Computed properties of BaAu2AlSn (P4/nmm)

The starting structure is a calculated one from the Open Quantum Materials Database.

The geometry is from r2SCAN (VASP, 520 eV cutoff) under symmetry constraints. Single-point runs followed with the hybrid HSE06 (VASP). Values from PBEsol (GPAW) and the machine-learned potential PET-MAD-S 1.6 follow a separate relaxation.

Computing times, on virtual CPUs of a shared Intel Xeon server
Method | k-points | One run
r2SCAN (VASP) | 6×6×3 | not given
r2SCAN (GPAW) | 6×6×3 | 6 min on 8 CPUs
PBEsol (GPAW) | 6×6×3 | 1.8 min on 2 CPUs
rSCAN (VASP) | 6×6×3 | not given
TM (VASP) | 6×6×3 | not given
HSE06 (VASP) | 6×6×4 | not given
PET-MAD-S 1.6 | n/a | under 1 s on 1 CPU
One run is the wall time to compute the 10-atom cell from scratch, at fixed geometry with those k-points, plus any analysis of its bands, orbitals and charges, which differs between methods. HSE06 (VASP) takes its exact exchange from every second k-point along each axis.

HSE06 tends to make a metal's bands too wide and its moments too large, so a GGA is often nearer to measurement. The density of states is a broadened average over interpolated bands, and can be 20% or more from the value at the Fermi level itself.

Tetragonal, P4/nmm (No. 129, origin choice 1), with a = 4.792 Å, c = 10.675 Å
Al 2c (0, 1/2, 0.1012)
Sn 2b (0, 0, 1/2)
Ba 2c (1/2, 0, 0.2431)
Au 2a (0, 0, 0), 2c (0, 1/2, 0.3407)

At 0 K, PET-MAD-S 1.6 finds it unstable, with imaginary vibration at the zone centre (down to 46i cm⁻¹).

Property | Method and value
Formation energy (eV/atom) | r2SCAN gives −0.662, PBEsol gives −0.640, PET-MAD-S 1.6 gives −0.669
Volume per atom (Å³) | r2SCAN gives 24.52, PBEsol gives 23.86, PET-MAD-S 1.6 gives 24.54
Density of states at E_F (states/eV per atom) | r2SCAN gives 0.51, HSE06 gives 0.38, PBEsol gives 0.57

It has no band gap in r2SCAN. It has none in HSE06 either.